Relaxed structures: WMo3Te8

In WMo3Te8, every Mo atom was replaced by Ti, Zr or Pt. Each began in the structure of WMo3Te8, and the atoms and the lattice relaxed within its symmetry.

WZr3Te8 (Imm2), held on the lattice of WMo3Te8, relaxed in rev-vdW-DF2 (VASP):
{"group": "Imm2", "cell": {"a": 3.535, "b": 28.136, "c": 6.123}, "sites": [["Te", "4d", 0, 0.0644, 0.3241], ["Te", "4d", 0, 0.178, 0.6642], ["Te", "4d", 0, 0.3219, 0.6669], ["Te", "4d", 0, 0.4286, 0.3399], ["W", "2b", 0, 0.5, 0.6548], ["Zr", "2a", 0, 0, 0.687], ["Zr", "4d", 0, 0.2504, 0.3341]]}
